Orthorhombic Ce4AuPdCu2 from first principles

Ce4AuPdCu2 was built from Ce4AuAgCu2 (Pmmm; itself made from Pr2AgCu by substitution) by replacing Ag by Pd.

How was it computed?
We optimised the atoms and lattice with plane-wave PBE in VASP, keeping the symmetry. For comparison we relaxed it with the machine-learned potential PET-OMat-S.

Computing times, on virtual CPUs of a shared server
Method | k-points | One run
PBE (VASP) | 8×5×5 | 2.6 min on 8 CPUs
PET-OMat-S | n/a | under 1 s on 1 CPU
One run is the wall time to compute the 8-atom cell from scratch, at fixed geometry with those k-points, plus any analysis of its bands, orbitals and charges, which differs between methods.

A machine-learned potential finds that this structure, once disturbed, distorts and gains at least 77 meV per atom. The density of states is a broadened average over interpolated bands, and can be 20% or more from the value at the Fermi level itself.

Where are the atoms?
The crystal is orthorhombic (Pmmm). Its primitive cell in extended XYZ format, in Å:
8
Lattice="4.1239 0 0 0 6.4863 0 0 0 6.4497" pbc="T T T"
Cu 0 0 3.225
Cu 0 3.243 3.225
Pd 0 0 0
Ce 2.062 4.967 4.664
Ce 2.062 4.967 1.786
Ce 2.062 1.52 4.664
Ce 2.062 1.52 1.786
Au 0 3.243 0

What does the calculation predict?
Formation energy (eV/atom): PBE gives −0.305, PET-OMat-S gives −0.303
Volume per atom (Å³): PBE gives 21.57, PET-OMat-S gives 21.42
Bulk modulus (GPa): PET-OMat-S gives 64
Density of states at E_F (states/eV per atom): PBE gives 2.34

It has no band gap in PBE, and the states at the Fermi level are mainly Ce f. LDA in the program GPAW has no result, as it didn't converge within the allowed steps.

What is known of its stability?
At 0 K, PET-OMat-S finds it unstable, with imaginary vibration at the zone centre (down to 44i cm⁻¹).